Relaxed structures: HfPdTe4

In HfPdTe4, every Hf atom was replaced by Ti or Zr. Each began in the structure of HfPdTe4, and the atoms and the lattice relaxed within its symmetry.

TiPdTe4 (P-3m1), held on the lattice of HfPdTe4, relaxed in rev-vdW-DF2 (VASP):
{"group": "P-3m1", "cell": {"a": 3.993, "c": 12.004}, "sites": [["Pd", "1a", 0, 0, 0], ["Te", "2d", "1/3", "2/3", 0.1168], ["Te", "2d", "1/3", "2/3", 0.6359], ["Ti", "1b", 0, 0, 0.5]]}
